Relaxed structures: Co2NiSi6

The amount of Fe in Co2NiSi6 was varied, by putting it in place of one Co atom in cells of 36 and 18 atoms. In each cell the atoms and the lattice relaxed.

Fe substituting for Co in Co2NiSi6 (P-3m1), 12.5% Fe, relaxed in r2SCAN (VASP):
{"group": "P3m1", "cell": {"a": 7.521, "c": 9.265}, "sites": [["Co", "1c", "2/3", "1/3", 0.3328], ["Co", "3d", 0.1671, 0.3341, 0.331], ["Co", "3d", 0.5, 0.0001, 0.6678], ["Fe", "1a", 0, 0, 0.6684], ["Ni", "1b", "1/3", "2/3", 0.9993], ["Ni", "3d", 0.3344, 0.1672, 0.0011], ["Si", "1a", 0, 0, 0.4198], ["Si", "1a", 0, 0, 0.9127], ["Si", "1b", "1/3", "2/3", 0.2539], ["Si", "1b", "1/3", "2/3", 0.7443], ["Si", "1c", "2/3", "1/3", 0.0883], ["Si", "1c", "2/3", "1/3", 0.5818], ["Si", "3d", 0.0003, 0.5002, 0.4192], ["Si", "3d", 0.166, 0.332, 0.5806], ["Si", "3d", 0.1666, 0.3331, 0.0866], ["Si", "3d", 0.3322, 0.1661, 0.7453], ["Si", "3d", 0.3333, 0.1666, 0.2555], ["Si", "3d", 0.5002, 0.0004, 0.9124]]}

Fe substituting for Co in Co2NiSi6 (P-3m1), 25% Fe, relaxed in r2SCAN (VASP):
18
Lattice="1.8811 -3.2582 0 1.8811 3.2582 0 0 0 18.5425" pbc="T T T"
Si 1.881 -1.086 0.794
Si 0 0 2.36
Co 1.881 -1.086 3.049
Si 1.881 1.086 3.89
Si 1.881 -1.086 5.374
Fe 1.881 1.086 6.2
Si 0 0 6.909
Si 1.881 1.086 8.468
Ni 0 0 9.305
Si 1.881 -1.086 10.081
Si 0 0 11.649
Co 1.881 -1.086 12.357
Si 1.881 1.086 13.158
Si 1.881 -1.086 14.66
Co 1.881 1.086 15.463
Si 0 0 16.175
Si 1.881 1.086 17.73
Ni 0 0 18.532
